Crystal record: In2PI (P3m1)

This crystal was modelled from Bi2PI (P3m1; itself made from BiTe by substitution) by replacing Bi by In.

VASP relaxed the cell in PBE+D3(BJ), with PBE PAW potentials (P, In_d, I), a 450 eV cutoff, Gaussian smearing of 0.1 eV.

Computing times, on virtual CPUs of a shared server
Method | k-points | One run
PBE+D3(BJ) (VASP) | 9×9×1 | 2.9 min on 2 CPUs
r2SCAN+D3(BJ) (VASP) | 9×9×1 | 16 min on 4 CPUs
One run is the wall time to compute the 12-atom cell from scratch, at fixed geometry with those k-points, plus any analysis of its bands, orbitals and charges, which differs between methods.

A machine-learned potential finds that this structure, once disturbed, distorts and gains at least 9 meV per atom. The density of states is a broadened average over interpolated bands, and can be 20% or more from the value at the Fermi level itself. The formation energy's elemental references include the I2 molecule and orthorhombic P.

Property | PBE+D3(BJ)
Formation energy (eV/atom) | −0.261
Volume per atom (Å³) | 28.65
Density of states within 0.4 eV of E_F (states/eV per atom) | 0.21

It has no band gap in PBE+D3(BJ).

The crystal is trigonal (P3m1). Its primitive cell in extended XYZ format, in Å:
12
Lattice="4.0949 0 0 -2.0474 3.5463 0 0 0 23.6777" pbc="T T T"
P 2.047 1.182 22.626
P 0 0 8.379
P 2.047 1.182 5.299
I 0 2.364 1.945
I 0 0 13.869
I 0 2.364 18.968
In 0 2.364 6.801
In 2.047 1.182 16.857
In 0 0 21.9
In 0 0 3.903
In 2.047 1.182 9.713
In 0 2.364 11.805